Relaxed structures from a DFT study of InGaZnO4 (R3m) with Ti on 11.1% of the In sites (1.4×10²¹ cm⁻³); crystal with Ga and Zn in separate layers, periodic array of neutral dopants, at the undoped r2SCAN lattice

They can include metastable forms, forms that only their symmetry keeps from distorting, and reference structures, such as a clean host or a free molecule. Many lattices were held, and may come from another functional.

A doped cell (9 Ga, 8 In, 36 O, 1 Ti and 9 Zn atoms, net moment 0.6 μB), relaxed in r2SCAN on the undoped crystal's lattice:
63
Lattice="-4.966 8.6013 0 9.932 0 0 4.966 -0.9557 -8.5883" pbc="T T T"
Zn 11.587 -0.955 -8.585
O 4.94 6.691 -8.054
O 8.304 6.691 -8.054
O 4.965 0.943 -8.037
O 8.277 0.943 -8.037
O 11.587 0.975 -8.045
O 3.308 3.827 -8.042
O 6.621 3.827 -8.039
O 9.936 3.828 -8.042
O 1.656 6.701 -8.016
O 6.621 7.643 -6.181
Ga 11.587 0.944 -6.065
Ga 4.962 0.953 -6.062
Ga 8.279 0.953 -6.062
O 3.304 1.91 -6.059
O 6.621 1.914 -6.076
O 9.938 1.91 -6.06
Ga 3.307 3.828 -6.068
Ga 6.621 3.83 -6.062
Ga 9.935 3.828 -6.068
O 1.655 4.782 -6.083
O 4.965 4.792 -6.062
O 8.277 4.792 -6.062
Ga 1.655 6.693 -6.059
Ga 4.974 6.701 -6.064
Ga 8.268 6.701 -6.065
O -0.01 7.643 -6.038
O 3.321 7.643 -6.038
O 1.654 0.835 -4.097
O 4.961 0.958 -4.095
O 8.279 0.958 -4.094
O 0 3.827 -4.112
O 3.308 3.827 -4.112
O 6.62 3.832 -4.097
O 1.654 6.69 -4.105
O -1.767 6.752 -4.091
O 5.075 6.752 -4.09
In 3.3 1.904 -3.057
In 9.94 1.905 -3.058
In 4.972 4.795 -3.051
In 8.269 4.795 -3.053
In -0.015 7.648 -3.054
In 3.323 7.648 -3.053
In 6.62 1.914 -3.017
In 1.654 4.78 -3.04
Ti 6.619 7.647 -3.02
O 3.197 -0.059 -2.023
O 10.042 -0.058 -2.023
O 6.619 -0.006 -1.977
O 1.654 2.853 -1.992
O 4.954 2.875 -1.984
O 8.286 2.876 -1.986
O -0.015 5.744 -1.998
O 3.324 5.744 -1.998
O 6.62 5.862 -2.01
Zn 1.655 2.865 -0.011
Zn 4.963 2.869 -0.015
Zn 8.278 2.869 -0.016
Zn -0.004 5.74 -0.021
Zn 3.314 5.74 -0.021
Zn 6.622 5.754 -0.025
Zn -1.67 8.595 -0.044
Zn 4.982 8.595 -0.044
